Relaxed structures: Ti2TaAlC2

The amount of Mg in Ti2TaAlC2 was varied, by putting it in place of one Ti atom in cells of 36 and 12 atoms. In each cell the atoms and the lattice relaxed.

Mg substituting for Ti in Ti2TaAlC2 (P63/mmc), 8.33% Mg, relaxed in PBEsol (GPAW):
{"group": "P31m", "cell": {"a": 5.358, "c": 18.65}, "sites": [["Al", "3c", 0, 0.3345, 0.7503], ["Al", "3c", 0, 0.3601, 0.2472], ["C", "1a", 0, 0, 0.5736], ["C", "1a", 0, 0, 0.9273], ["C", "2b", "1/3", "2/3", 0.5732], ["C", "2b", "1/3", "2/3", 0.9273], ["C", "3c", 0, 0.6593, 0.4321], ["C", "3c", 0, 0.6676, 0.0698], ["Mg", "1a", 0, 0, 0.3629], ["Ta", "3c", 0, 0.3285, 0.5024], ["Ta", "3c", 0, 0.333, 0.9986], ["Ti", "1a", 0, 0, 0.1288], ["Ti", "2b", "1/3", "2/3", 0.1264], ["Ti", "2b", "1/3", "2/3", 0.3746], ["Ti", "3c", 0, 0.6663, 0.6313], ["Ti", "3c", 0, 0.6668, 0.8699]]}

Mg substituting for Ti in Ti2TaAlC2 (P63/mmc), 25% Mg, relaxed in PBEsol (GPAW):
12
Lattice="-1.5506 -2.6857 0 3.1012 0 0 0 0 18.9192" pbc="T T T"
C 1.551 -0.895 1.25
Ti 0 -1.79 2.317
Al 0 0 4.547
Mg 0 -1.79 7.046
C 1.551 -0.895 8.334
Ta 0 0 9.544
C 0 -1.79 10.909
Ti 1.551 -0.895 12.004
Al 0 0 14.217
Ti 1.551 -0.895 16.448
C 0 -1.79 17.517
Ta 0 0 18.843
